Relaxed structures: Cu3V2O8

The outermost plane of O on both faces of a (001) film of Cu3V2O8 was replaced by S or Se. The film has 26 atoms in its cell. They relaxed, at the in-plane lattice that an earlier step gave it.

A (001) film of Cu3V2O8, about 12 Å thick, spin-polarized, relaxed in PBEsol:
26
Lattice="5.3094 -0.001 0 -1.8841 4.7401 0 0 0 23.7192" pbc="T T F"
O 0.867 3.189 6.569
O 3.155 4.605 6.579
Cu -0.163 1.691 7.021
V 2.304 3.449 7.427
O 3.301 1.99 7.715
O 0.916 1.779 8.73
Cu 2.386 0.69 8.824
O 1.952 4.295 8.992
O -0.53 4.133 9.788
V 0.341 2.641 10.177
Cu 2.945 4.363 10.657
O 4.576 1.612 10.876
O 1.653 2.916 11.274
O 3.576 4.107 12.445
O 2.537 0.671 12.843
Cu 2.285 2.66 13.062
V -0.422 4.382 13.542
O 0.45 2.89 13.931
O 3.277 2.727 14.727
Cu -0.582 1.594 14.895
O 0.888 0.504 14.989
O 3.812 0.293 16.005
V 2.926 3.573 16.292
Cu 1.967 0.592 16.698
O 2.074 2.417 17.14
O -0.947 3.835 17.15

A (001) film of Cu3V2O8, about 12 Å thick, with S for the outermost O, spin-polarized, relaxed in PBEsol:
26
Lattice="5.3094 -0.001 0 -1.8841 4.7401 0 0 0 23.5843" pbc="T T F"
S 0.33 3.679 5.891
S -1.732 4.478 5.936
Cu -0.171 1.717 6.806
O 3.345 2.111 7.54
V 2.149 3.34 7.469
O 0.97 2.023 8.516
Cu 2.471 0.753 8.731
O 2.158 4.403 8.798
O -0.471 4.207 9.755
V 0.321 2.692 10.079
Cu 2.998 4.376 10.615
O 4.557 1.601 10.687
O 1.66 2.937 11.142
O 3.57 4.086 12.442
O 2.557 0.681 12.898
Cu 2.231 2.646 12.969
V -0.401 4.332 13.505
O 0.391 2.817 13.829
O 3.071 2.619 14.787
Cu 4.643 1.53 14.853
O 0.834 0.261 15.068
O 3.769 0.172 16.044
V 3.081 3.682 16.115
Cu 1.975 0.567 16.778
S 1.652 2.545 17.649
S -0.41 3.345 17.693
